Relaxed structures: Mn2Pd12BiSb

In Mn2Pd12BiSb, the spins of the Mn atoms were started parallel, alternating in sign from one plane of Mn to the next, or absent. Indices refer to the conventional cell of the ordered crystal (I4/mmm). On the tetragonal axes of the simpler crystal in which Sb and Bi aren't told apart, (101) is of the type {111}. The atoms, the lattice and the sizes of the moments relaxed in each state.

Mn2Pd12BiSb (I4/mmm), spins ferromagnetic, relaxed in r2SCAN (VASP):
{"group": "I4/mmm", "cell": {"a": 5.656, "c": 15.846}, "sites": [["Bi", "2b", 0, 0, 0.5], ["Mn", "4e", 0, 0, 0.2516], ["Pd", "4c", 0, 0.5, 0], ["Pd", "4d", 0, 0.5, 0.25], ["Pd", "16m", 0.2471, 0.2471, 0.1293], ["Sb", "2a", 0, 0, 0]]}

Mn2Pd12BiSb (I4/mmm), spins ferromagnetic, relaxed in PBEsol (VASP):
{"group": "I4/mmm", "cell": {"a": 5.596, "c": 15.652}, "sites": [["Bi", "2b", 0, 0, 0.5], ["Mn", "4e", 0, 0, 0.2516], ["Pd", "4c", 0, 0.5, 0], ["Pd", "4d", 0, 0.5, 0.25], ["Pd", "16m", 0.2473, 0.2473, 0.1301], ["Sb", "2a", 0, 0, 0]]}

Mn2Pd12BiSb (I4/mmm), spins alternating (101) planes, relaxed in r2SCAN (VASP):
{"group": "I4/mmm", "cell": {"a": 5.662, "c": 15.823}, "sites": [["Bi", "2a", 0, 0, 0], ["Mn", "4e", 0, 0, 0.2482], ["Pd", "4c", 0, 0.5, 0], ["Pd", "4d", 0, 0.5, 0.25], ["Pd", "16m", 0.247, 0.247, 0.3707], ["Sb", "2b", 0, 0, 0.5]]}

Mn2Pd12BiSb (I4/mmm), spins alternating (101) planes, relaxed in PBEsol (VASP):
{"group": "I4/mmm", "cell": {"a": 5.599, "c": 15.65}, "sites": [["Bi", "2b", 0, 0, 0.5], ["Mn", "4e", 0, 0, 0.2517], ["Pd", "4c", 0, 0.5, 0], ["Pd", "4d", 0, 0.5, 0.25], ["Pd", "16m", 0.2473, 0.2473, 0.1301], ["Sb", "2a", 0, 0, 0]]}

Mn2Pd12BiSb (I4/mmm), no spin, relaxed in r2SCAN (VASP):
{"group": "I4/mmm", "cell": {"a": 5.578, "c": 15.794}, "sites": [["Bi", "2b", 0, 0, 0.5], ["Mn", "4e", 0, 0, 0.253], ["Pd", "4c", 0, 0.5, 0], ["Pd", "4d", 0, 0.5, 0.25], ["Pd", "16m", 0.2477, 0.2477, 0.1342], ["Sb", "2a", 0, 0, 0]]}

Mn2Pd12BiSb (I4/mmm), no spin, relaxed in PBEsol (VASP):
{"group": "I4/mmm", "cell": {"a": 5.535, "c": 15.634}, "sites": [["Bi", "2b", 0, 0, 0.5], ["Mn", "4e", 0, 0, 0.2524], ["Pd", "4c", 0, 0.5, 0], ["Pd", "4d", 0, 0.5, 0.25], ["Pd", "16m", 0.2477, 0.2477, 0.1344], ["Sb", "2a", 0, 0, 0]]}
